Relaxed structures: BaZn2Si2O7

Shear strain was applied to BaZn2Si2O7 between [100] and [001]. The strain is the decrease of the right angle between them, in hundredths of a radian. Only the atoms relaxed in the strained cells.

BaZn2Si2O7 (Cmcm), relaxed in r2SCAN (VASP):
{"group": "Cmcm", "cell": {"a": 12.969, "b": 7.848, "c": 6.63}, "sites": [["Ba", "4c", 0, 0.2665, 0.25], ["O", "4c", 0, 0.3815, 0.75], ["O", "8g", 0.193, 0.4664, 0.75], ["O", "16h", 0.1314, 0.19, 0.5444], ["Si", "8g", 0.1186, 0.2966, 0.75], ["Zn", "8e", 0.225, 0, 0]]}

BaZn2Si2O7 (Cmcm), relaxed in PBEsol (VASP):
{"group": "Cmcm", "cell": {"a": 12.95, "b": 7.894, "c": 6.578}, "sites": [["Ba", "4c", 0, 0.2723, 0.25], ["O", "4c", 0, 0.3835, 0.75], ["O", "8g", 0.1936, 0.4666, 0.75], ["O", "16h", 0.1306, 0.1903, 0.541], ["Si", "8g", 0.119, 0.2964, 0.75], ["Zn", "8e", 0.2234, 0, 0]]}

BaZn2Si2O7 (Cmcm), +1.5% shear strain between [100] and [001], relaxed in r2SCAN (VASP):
{"group": "C2/c", "cell": {"a": 12.972, "b": 7.846, "c": 6.627, "beta": 90.86}, "sites": [["Ba", "4e", 0, 0.2668, 0.25], ["O", "4e", 0, 0.3813, 0.75], ["O", "8f", 0.1313, 0.1898, 0.5454], ["O", "8f", 0.1318, 0.1901, 0.9568], ["O", "8f", 0.1928, 0.4666, 0.7501], ["Si", "8f", 0.1186, 0.2965, 0.7508], ["Zn", "8f", 0.2251, 0.0011, 0.4976]]}

BaZn2Si2O7 (Cmcm), +1.5% shear strain between [100] and [001], relaxed in PBEsol (VASP):
{"group": "C2/c", "cell": {"a": 12.949, "b": 7.893, "c": 6.58, "beta": 90.86}, "sites": [["Ba", "4e", 0, 0.2722, 0.25], ["O", "4e", 0, 0.3836, 0.75], ["O", "8f", 0.1302, 0.1897, 0.5423], ["O", "8f", 0.1311, 0.1908, 0.9602], ["O", "8f", 0.1936, 0.4666, 0.7491], ["Si", "8f", 0.119, 0.2964, 0.7507], ["Zn", "8f", 0.2234, 0.0008, 0.4986]]}

BaZn2Si2O7 (Cmcm), +3% shear strain between [100] and [001], relaxed in r2SCAN (VASP):
{"group": "C2/c", "cell": {"a": 12.973, "b": 7.846, "c": 6.627, "beta": 91.72}, "sites": [["Ba", "4e", 0, 0.2671, 0.25], ["O", "4e", 0, 0.3813, 0.75], ["O", "8f", 0.1307, 0.1889, 0.5467], ["O", "8f", 0.1324, 0.1908, 0.958], ["O", "8f", 0.1928, 0.4666, 0.7487], ["Si", "8f", 0.1187, 0.2965, 0.7513], ["Zn", "8f", 0.2251, 0.0018, 0.497]]}

BaZn2Si2O7 (Cmcm), +3% shear strain between [100] and [001], relaxed in PBEsol (VASP):
{"group": "C2/c", "cell": {"a": 12.95, "b": 7.893, "c": 6.58, "beta": 91.72}, "sites": [["Ba", "4e", 0, 0.2725, 0.25], ["O", "4e", 0, 0.3834, 0.75], ["O", "8f", 0.1298, 0.189, 0.5435], ["O", "8f", 0.1316, 0.1913, 0.9614], ["O", "8f", 0.1935, 0.4666, 0.7482], ["Si", "8f", 0.119, 0.2963, 0.7513], ["Zn", "8f", 0.2234, 0.0015, 0.4973]]}

BaZn2Si2O7 (Cmcm), +4.5% shear strain between [100] and [001], relaxed in r2SCAN (VASP):
{"group": "C2/c", "cell": {"a": 12.975, "b": 7.846, "c": 6.628, "beta": 92.58}, "sites": [["Ba", "4e", 0, 0.2676, 0.25], ["O", "4e", 0, 0.381, 0.75], ["O", "8f", 0.1303, 0.1883, 0.5479], ["O", "8f", 0.1329, 0.1911, 0.9592], ["O", "8f", 0.1926, 0.4666, 0.7477], ["Si", "8f", 0.1187, 0.2963, 0.752], ["Zn", "8f", 0.2251, 0.0028, 0.4959]]}

BaZn2Si2O7 (Cmcm), +4.5% shear strain between [100] and [001], relaxed in PBEsol (VASP):
{"group": "C2/c", "cell": {"a": 12.952, "b": 7.893, "c": 6.581, "beta": 92.58}, "sites": [["Ba", "4e", 0, 0.2729, 0.25], ["O", "4e", 0, 0.3832, 0.75], ["O", "8f", 0.1295, 0.1883, 0.5447], ["O", "8f", 0.1322, 0.1917, 0.9626], ["O", "8f", 0.1933, 0.4667, 0.7472], ["Si", "8f", 0.119, 0.2962, 0.7519], ["Zn", "8f", 0.2235, 0.0023, 0.4959]]}
